InGa4AlN6 (Cm)

The starting structure is that of GaN (P6_3mc), with 1/6 of the Ga replaced by In and 1/6 of the Ga replaced by Al in one ordered arrangement.

VASP relaxed the cell in PBEsol, with PBE PAW potentials (N, Al, Ga_d, In_d), a 520 eV cutoff, Gaussian smearing of 0.02 eV. That geometry also served for the hybrid HSE06@PBE (GPAW). A copy was also relaxed with the machine-learned potential PET-OMat-S.

Computing times, on virtual CPUs of a shared server
Method | k-points | One run
PBEsol (VASP) | 7×5×7 | not given
mBJ (VASP) | 7×5×7 | not given
HSE06@PBE (GPAW) | 4×3×4 | 8.1 min on 4 CPUs
PET-OMat-S | n/a | under 1 s on 1 CPU
One run is the wall time to compute the 12-atom cell from scratch, at fixed geometry with those k-points, plus any analysis of its bands, orbitals and charges, which differs between methods.

The crystal is monoclinic (Cm). Its primitive cell in fractional coordinates:
a, b, c = 3.221, 5.241, 8.572 Å; α, β, γ = 89.92°, 100.83°, 90°
N 0.4403 0.1242 0.8807
N 0.889 0.6378 0.7779
N 0.7811 0.1262 0.5622
N 0.2315 0.6292 0.4631
N 0.1121 0.0916 0.2241
N 0.5451 0.6334 0.0902
Al 0.8889 0.004 0.7778
Ga 0.4399 0.5028 0.8798
Ga 0.7823 0.5022 0.5647
Ga 0.2259 0.0009 0.4517
Ga 0.5517 0.998 0.1033
In 0.1123 0.4997 0.2245

Property | Method and value
Band gap (eV) | PBEsol gives 1.40, HSE06@PBE gives 2.64
Formation energy (eV/atom) | PBEsol gives −0.637, PET-OMat-S gives −0.544
Volume per atom (Å³) | PBEsol gives 11.84, PET-OMat-S gives 12.23
Bulk modulus (GPa) | PET-OMat-S gives 160
Harmonic-mean electron mass (m_e) | PBEsol gives 0.166
Harmonic-mean hole mass (m_e) | PBEsol gives 0.49

In PBEsol the gap is direct; the valence edge is mainly N p; the conduction edge is mainly N s and Ga s. The tight-binding model GFN1-xTB disagrees on the bulk modulus, giving 94 GPa.

At 0 K, PET-OMat-S finds no imaginary vibration in a supercell of 48 atoms.